Crystal record: Ge5SSe4 (I4/mmm)

This crystal was derived from Pb5SSe4 (I4/mmm) by replacing Pb by Ge.

How was it computed?
We optimised the atoms and lattice with plane-wave r2SCAN in our DFT code, keeping the symmetry. For comparison we relaxed it with PBEsol (VASP), the machine-learned potential MACE-MPA-0 and BEEF-vdW (VASP).

Computing times, on virtual CPUs of a shared AMD EPYC server
Method | k-points | One run
r2SCAN (our DFT code) | 8×8×8 | 92 s on 1 CPU
r2SCAN (VASP) | 8×8×8 | not given
PBEsol (VASP) | 8×8×8 | not given
BEEF-vdW (VASP) | 8×8×8 | not given
MACE-MPA-0 | n/a | under 1 s on 1 CPU
One run is the wall time to compute the 10-atom cell from scratch, at fixed geometry with those k-points, plus any analysis of its bands, orbitals and charges, which differs between methods.

A machine-learned potential finds that this structure, once disturbed, distorts and gains at least 25 meV per atom. The formation energy's elemental references include the S8 molecule. BEEF-vdW is a GGA with nonlocal correlation for dispersion forces, fitted with surface chemistry in mind. BEEF-vdW typically makes a semiconductor's gap 0.9 eV too narrow.

Where are the atoms?
data_Ge5SSe4
_symmetry_space_group_name_H-M 'I4/mmm'
_symmetry_Int_Tables_number 139
_cell_length_a 3.947
_cell_length_b 3.947
_cell_length_c 27.902
_cell_angle_alpha 90
_cell_angle_beta 90
_cell_angle_gamma 90
loop_
_atom_site_label
_atom_site_fract_x
_atom_site_fract_y
_atom_site_fract_z
S1 0 0 0.5
Se1 0 0 0.0987
Se2 0 0 0.3
Ge1 0 0 0
Ge2 0 0 0.2015
Ge3 0 0 0.4039

What does the calculation predict?
Property | Method and value
Band gap (eV) | r2SCAN gives 0.00, BEEF-vdW gives 0.19
Formation energy (eV/atom) | r2SCAN gives −0.134, PBEsol gives −0.238, MACE-MPA-0 gives −0.213, BEEF-vdW gives −0.208
Volume per atom (Å³) | r2SCAN gives 21.73, PBEsol gives 21.05, MACE-MPA-0 gives 22.25, BEEF-vdW gives 23.11
Bulk modulus (GPa) | MACE-MPA-0 gives 62

It has no band gap in r2SCAN.

What is known of its stability?
At 0 K, MACE-MPA-0 finds it unstable, with imaginary vibration at the zone centre (down to 105i cm⁻¹).